Relaxed structures: Pt8Cu

The amount of Ni in Pt8Cu was varied, by putting it in place of one Pt atom (next to 2 Cu and 10 Pt) in cells of 27, 18 and 9 atoms. In each cell the atoms and the lattice relaxed.

Pt8Cu (I4/mmm), relaxed in PBEsol:
{"group": "I4/mmm", "cell": {"a": 8.24, "c": 3.888}, "sites": [["Cu", "2a", 0, 0, 0], ["Pt", "8h", 0.1632, 0.1632, 0.5], ["Pt", "8i", 0, 0.3292, 0]]}

Ni substituting for Pt (next to 2 Cu and 10 Pt) in Pt8Cu (I4/mmm), 4.17% Ni, spin-polarized, relaxed in PBEsol:
{"group": "Fmm2", "cell": {"a": 11.581, "b": 11.654, "c": 11.618}, "sites": [["Cu", "4a", 0, 0, 0.0004], ["Cu", "8c", 0, 0.1664, 0.499], ["Ni", "4a", 0, 0, 0.3343], ["Pt", "4a", 0, 0, 0.6637], ["Pt", "8c", 0, 0.1643, 0.1654], ["Pt", "8c", 0, 0.1668, 0.8367], ["Pt", "8d", 0.1589, 0, 0.497], ["Pt", "8d", 0.1639, 0, 0.1662], ["Pt", "8d", 0.1657, 0, 0.8358], ["Pt", "16e", 0.1621, 0.1646, 0.3355], ["Pt", "16e", 0.1641, 0.1662, 0.0002], ["Pt", "16e", 0.1646, 0.1667, 0.6647]]}

Ni substituting for Pt (next to 2 Cu and 10 Pt) in Pt8Cu (I4/mmm), 4.17% Ni, spin-polarized, relaxed in r2SCAN (doubtful):
{"group": "Fmm2", "cell": {"a": 11.672, "b": 11.706, "c": 11.684}, "sites": [["Cu", "4a", 0, 0, 0.0003], ["Cu", "8c", 0, 0.167, 0.4995], ["Ni", "4a", 0, 0, 0.3357], ["Pt", "4a", 0, 0, 0.6634], ["Pt", "8c", 0, 0.1648, 0.1646], ["Pt", "8c", 0, 0.1667, 0.8371], ["Pt", "8d", 0.1579, 0, 0.4965], ["Pt", "8d", 0.163, 0, 0.1663], ["Pt", "8d", 0.1658, 0, 0.8359], ["Pt", "16e", 0.1615, 0.1645, 0.3355], ["Pt", "16e", 0.1642, 0.166, 0.0001], ["Pt", "16e", 0.1648, 0.1664, 0.6647]]}

Ni substituting for Pt (next to 2 Cu and 10 Pt) in Pt8Cu (I4/mmm), 6.25% Ni, spin-polarized, relaxed in PBEsol:
18
Lattice="-4.0789 4.0841 1.9379 4.1033 4.1078 1.9393 -0.0013 -0.0007 -7.7529" pbc="T T T"
Pt -2.739 2.743 -3.873
Pt 0.012 2.696 -3.872
Pt -2.723 5.44 -3.906
Pt 2.765 5.44 -3.888
Pt -0.003 5.513 -3.903
Pt 1.358 1.361 -1.91
Pt -1.381 4.098 -1.931
Pt 1.434 4.085 -1.909
Cu 4.098 4.105 -1.923
Pt -1.315 6.85 -1.939
Pt 0.022 2.705 -0.003
Ni 2.744 2.749 0.002
Pt 2.779 5.398 0.012
Pt 0.006 5.514 0.027
Pt -1.38 4.105 1.932
Pt 1.422 4.087 1.911
Pt 1.303 6.868 1.937
Cu 0.015 8.181 3.863

Ni substituting for Pt (next to 2 Cu and 10 Pt) in Pt8Cu (I4/mmm), 6.25% Ni, spin-polarized, relaxed in r2SCAN (doubtful):
18
Lattice="-4.1126 4.1249 1.9499 4.1219 4.1344 1.9499 0 -0.0023 -7.7947" pbc="T T T"
Cu 0.001 0.001 -3.889
Pt 0.01 2.72 -3.889
Pt -2.754 5.481 -3.923
Pt 2.771 5.471 -3.913
Pt -0.023 5.567 -3.925
Pt 1.359 1.363 -1.922
Pt -1.395 4.145 -1.938
Pt 1.453 4.104 -1.911
Pt -1.331 6.911 -1.948
Pt 1.362 6.899 -1.943
Pt 0.032 2.725 -0.004
Ni 2.763 2.775 0
Pt 2.784 5.45 0.02
Pt -0.001 5.551 0.024
Pt -1.398 4.123 1.94
Pt 1.417 4.12 1.926
Cu 4.114 4.129 1.94
Pt 1.277 6.925 1.946

Ni substituting for Pt (next to 2 Cu and 10 Pt) in Pt8Cu (I4/mmm), 12.5% Ni, spin-polarized, relaxed in PBEsol:
9
Lattice="0 0 -3.8616 4.0425 -4.0425 -1.9308 -4.0892 -4.0892 1.9308" pbc="T T T"
Pt -0.009 -5.444 -3.862
Pt 2.723 -2.768 -3.862
Pt -1.401 -4.052 -1.931
Pt 1.404 -4.086 -1.931
Ni -1.353 -1.353 -1.931
Pt 1.275 -1.32 -1.931
Pt -2.723 -2.723 0
Pt -0.044 -2.639 0
Cu -0.012 -0.012 0

Ni substituting for Pt (next to 2 Cu and 10 Pt) in Pt8Cu (I4/mmm), 12.5% Ni, spin-polarized, relaxed in r2SCAN (doubtful):
9
Lattice="0 0 -3.8783 4.0789 -4.0789 -1.9391 -4.1175 -4.1175 1.9391" pbc="T T T"
Pt 0.002 -5.485 -3.878
Pt 2.741 -2.794 -3.878
Pt -1.406 -4.077 -1.939
Pt 1.426 -4.132 -1.939
Ni -1.352 -1.352 -1.939
Pt 1.285 -1.338 -1.939
Pt -2.755 -2.755 0
Pt -0.053 -2.652 0
Cu -0.006 -0.006 0

Ni substituting for Pt (next to 2 Cu and 10 Pt) in Pt8Cu (I4/mmm), 12.5% Ni, spin-polarized, relaxed in HISS (doubtful):
9
Lattice="0 0 -3.8522 4.1094 -4.1094 -1.9261 -4.0965 -4.0965 1.9261" pbc="T T T"
Pt 0.039 -5.489 -3.852
Pt 2.75 -2.796 -3.852
Pt -1.38 -4.071 -1.926
Pt 1.436 -4.14 -1.926
Pt 1.314 -1.359 -1.926
Ni -1.337 -1.337 -1.926
Pt -2.748 -2.748 0
Pt -0.031 -2.674 0
Cu -0.004 -0.004 0

Ni substituting for Pt (next to 2 Cu and 10 Pt) in Pt8Cu (I4/mmm), 12.5% Ni, spin-polarized, relaxed in HSE06 (doubtful):
9
Lattice="0 0 -3.8653 4.1092 -4.1092 -1.9327 -4.1087 -4.1087 1.9327" pbc="T T T"
Pt 0.032 -5.498 -3.865
Pt 2.752 -2.798 -3.865
Pt -1.389 -4.077 -1.933
Pt 1.434 -4.145 -1.933
Pt 1.311 -1.358 -1.933
Ni -1.342 -1.342 -1.933
Pt -2.756 -2.756 0
Pt -0.036 -2.675 0
Cu -0.004 -0.004 0
